Relaxed structures: Sc4AgZn2Al

The Al and Ag atoms of Sc4AgZn2Al were arranged in different patterns on the sites that they share. All patterns used one cell of 24 atoms with 6 of these sites, and the atoms and the lattice relaxed.

Sc4AgZn2Al (C2/m), R-3m order, relaxed in r2SCAN (VASP):
{"group": "C2/m", "cell": {"a": 8.26, "b": 4.767, "c": 8.259, "beta": 109.47}, "sites": [["Ag", "2a", 0, 0, 0], ["Al", "2d", 0, 0.5, 0.5], ["Sc", "4i", 0.1246, 0, 0.3737], ["Sc", "4i", 0.1252, 0.5, 0.8759], ["Zn", "4i", 0.2484, 0, 0.7453]]}

Sc4AgZn2Al (C2/m), R-3m order, relaxed in PBEsol (VASP):
{"group": "C2/m", "cell": {"a": 8.178, "b": 4.721, "c": 8.187, "beta": 109.45}, "sites": [["Ag", "2a", 0, 0, 0], ["Al", "2d", 0, 0.5, 0.5], ["Sc", "4i", 0.1248, 0, 0.374], ["Sc", "4i", 0.125, 0.5, 0.8755], ["Zn", "4i", 0.2479, 0, 0.7445]]}

Sc4AgZn2Al (C2/m), C2/m order, relaxed in PBEsol (VASP):
{"group": "C2/m", "cell": {"a": 8.185, "b": 14.172, "c": 8.183, "beta": 109.48}, "sites": [["Ag", "2c", 0, 0, 0.5], ["Ag", "4g", 0, 0.1699, 0], ["Al", "2b", 0, 0.5, 0], ["Al", "4h", 0, 0.3348, 0.5], ["Sc", "4i", 0.1236, 0, 0.8755], ["Sc", "4i", 0.1276, 0.5, 0.3748], ["Sc", "8j", 0.1238, 0.1671, 0.375], ["Sc", "8j", 0.1264, 0.3338, 0.875], ["Zn", "4i", 0.2423, 0.5, 0.745], ["Zn", "8j", 0.2465, 0.3326, 0.2503]]}

Sc4AgZn2Al (C2), relaxed in PBEsol (VASP):
{"group": "C2", "cell": {"a": 8.182, "b": 14.177, "c": 8.182, "beta": 109.47}, "sites": [["Ag", "2a", 0, 0.3336, 0], ["Ag", "2a", 0, 0.6651, 0], ["Ag", "2b", 0, 0.8354, 0.5], ["Al", "2a", 0, 0.0015, 0], ["Al", "2b", 0, 0.1662, 0.5], ["Al", "2b", 0, 0.4995, 0.5], ["Sc", "4c", 0.124, 0.6667, 0.3748], ["Sc", "4c", 0.1243, 0.8334, 0.8754], ["Sc", "4c", 0.1245, 0.4998, 0.8752], ["Sc", "4c", 0.1252, 0.9998, 0.3751], ["Sc", "4c", 0.1257, 0.3331, 0.3744], ["Sc", "4c", 0.1262, 0.1674, 0.8754], ["Zn", "4c", 0.2468, 0.3349, 0.747], ["Zn", "4c", 0.2473, 0.1633, 0.2508], ["Zn", "4c", 0.248, 0.001, 0.7485]]}
